Crystal record: Mo4Cr3WMn4Si4 (P-43m)

This crystal was modelled from MoCrMnAl (F-43m) by replacing 25% of the Cr by W in an ordered pattern, then replacing Al by Si.

Structure relaxed by PBEsol in our DFT code. Relaxed separately: the machine-learned potential SevenNet-l3i5 and r2SCAN (VASP).

Computing times, on virtual CPUs of a shared AMD EPYC server
Method | k-points | One run
PBEsol (our DFT code) | 5×5×5 | 28 s on 1 CPU
r2SCAN (VASP) | 5×5×5 | not given
TM (VASP) | 5×5×5 | not given
SevenNet-l3i5 | n/a | under 1 s on 1 CPU
PBEsol+DMFT (w2dynamics) | 6×6×6 | not given
One run is the wall time to compute the 16-atom cell from scratch, at fixed geometry with those k-points, plus any analysis of its bands, orbitals and charges, which differs between methods. DMFT's k-points and times are for primitive cells, which can have fewer atoms, and one run covers its bands and all the iterations of its loop.

The properties listed below are for a state with no moment on Cr or Mn. Bulk Mo4Cr3WMn4Si4 was computed without spin, since parallel spins gain little or nothing in it. At its relaxed geometry under PBEsol, an antiparallel start keeps its moments and ends about 5 meV per magnetic atom lower, which may be the k-mesh's error, so whether it is magnetic is left open. The formation energy's elemental references include antiferromagnetic fcc Mn. The density of states is a broadened average over interpolated bands, and can be 20% or more from the value at the Fermi level itself.

The crystal is cubic (P-43m). Its primitive cell in fractional coordinates:
a, b, c = 5.826, 5.826, 5.826 Å; α, β, γ = 90°, 90°, 90°
Si 0.4961 0.5039 0.5039
Si 0.4961 0.9961 0.9961
Si 0.0039 0.5039 0.9961
Si 0.0039 0.9961 0.5039
W 0.75 0.25 0.25
Cr 0.75 0.75 0.75
Cr 0.25 0.25 0.75
Cr 0.25 0.75 0.25
Mn 0.25 0.75 0.75
Mn 0.25 0.25 0.25
Mn 0.75 0.75 0.25
Mn 0.75 0.25 0.75
Mo 0.0061 0.9939 0.9939
Mo 0.0061 0.5061 0.5061
Mo 0.4939 0.9939 0.5061
Mo 0.4939 0.5061 0.9939

Formation energy (eV/atom): PBEsol gives −0.169, SevenNet-l3i5 gives −0.224, r2SCAN gives 0.028
Volume per atom (Å³): PBEsol gives 12.36, SevenNet-l3i5 gives 12.68, r2SCAN gives 12.53
Bulk modulus (GPa): SevenNet-l3i5 gives 336
Density of states within 0.4 eV of E_F (states/eV per atom): PBEsol gives 0.93, r2SCAN gives 0.89

It has no band gap in PBEsol, and the states at the Fermi level are mainly Mn d and Cr d. The hybrid HSE06 in our DFT code has no result, as its electronic state failed the program's own checks. Dynamical mean-field theory (PBEsol+DMFT in w2dynamics; U = 4.5 eV and J = 0.7 eV on Cr d; U = 6 eV and J = 0.76 eV on Mn d; U = 3.2 eV and J = 0.53 eV on Mo d) describes the paramagnet at 600 K. Such results depend on U and J. The paramagnet is a Fermi liquid. It has a mass enhancement of 1.5 and no large unscreened d moment.

At 0 K, SevenNet-l3i5 finds no imaginary vibration at the zone centre.